Magnetic moments of Dy4MnSe7 (Cm)

The starting structure is Materials Project mp-1225351.

Method
VASP relaxed the atoms and the lattice in PBE, with PBE PAW potentials (Mn_pv, Se, Dy_3), a 520 eV cutoff, Gaussian smearing of 0.05 eV and 4×3×2 k-points along the computed cell's own vectors. The spins are collinear and spin–orbit coupling is left out, so no moment has an orbital part. An atom's moment is the part within a sphere round it, so the atoms' moments needn't add up to the cell's. In a test, such moments on V to Ni lay typically 0.2 to 0.4 μB from measured ordered moments. In a test, a search of spin orders like the one below ended with antiparallel spins for three in four known antiferromagnets, and with parallel ones for seven in eight ferromagnets.

Computing times, on virtual CPUs of a shared Intel Xeon server
Method | k-points | Work | Runs | Total CPU time
PBE (VASP) | 4×3×2 | 1 cell of 24 atoms, relaxed | 14 | 21 h
A total includes any relaxation, mostly from another method's geometry, and further runs for band edges, spin states, other properties or references, whose cells and meshes can differ.

The 4f electrons of Dy are frozen in the core, as in Dy³⁺, so no computed moment includes theirs. By Hund's rules the free ion has 10 μB, from spin and orbit together, and a crystal's field can lower that. The PBE formation energy is against the pure elements, each relaxed by the same method. It includes the fitted corrections of Wang et al. (2021) that the Materials Project uses: −0.472 eV for each Se. In a test on known compounds, such values lay typically 0.05 eV per atom from measured enthalpies, and over 0.18 in one case of ten. It doesn't show whether the crystal is stable against other compounds.

Structure
The crystal is monoclinic (Cm). Its 24-atom cell in POSCAR format:
Dy4MnSe7
1.0
6.5529 -1.9854 -0.0238
0 7.9415 0
-3.1515 0 11.6097
Mn Se Dy
2 14 8
Direct
0.7719 0.443 0.5768
0.7719 0.943 0.5768
0.4981 0.3745 0.3603
0.5483 0.1371 0.6468
0.6642 0.1661 0.9461
0.3114 0.3279 0.0491
0.0607 0.0152 0.7758
0.9231 0.4808 0.2173
0.0228 0.2557 0.5233
0.4981 0.8745 0.3603
0.5483 0.6371 0.6468
0.6642 0.6661 0.9461
0.3114 0.8279 0.0491
0.0607 0.5152 0.7758
0.9231 0.9808 0.2173
0.0228 0.7557 0.5233
0.3731 0.3433 0.7844
0.602 0.1505 0.192
0.9879 0.497 0.994
0.2363 0.0591 0.4341
0.3731 0.8433 0.7844
0.602 0.6505 0.192
0.9879 0.997 0.994
0.2363 0.5591 0.4341

Spin moments in μB, without the 4f electrons of Dy, in the same order of atoms:
PBE: 4.27 −4.27 0.01 0.00 0.00 0.00 −0.02 0.00 0.00 −0.01 0.00 0.00 0.00 0.02 0.00 0.00 −0.03 0.00 0.01 0.04 0.03 0.00 −0.01 −0.04

Results
Property | Method and value
Net spin moment of the 24-atom cell, without the 4f electrons of Dy | PBE gives 0.00 μB
Formation energy | PBE gives −1.877 eV/atom
Volume | PBE gives 25.15 Å³ per atom

In PBE the state given has antiparallel spins that cancel, and a gap at the computed k-points. Its spins started with sizes of 5 μB on Mn. The cell was doubled to hold this order. The crystal was first relaxed from a start with parallel spins, and two other patterns of signs were then tried at that geometry. The lower lay 14 meV per atom of Mn below the first state, so it was relaxed in its turn and is the one given. The first had parallel spins, with a net moment of 10.00 μB for this cell. An order that wasn't tried may lie lower. The relaxation kept the symmetry of the atoms and their starting spins. Any distortions of under 0.02 Å were then averaged out.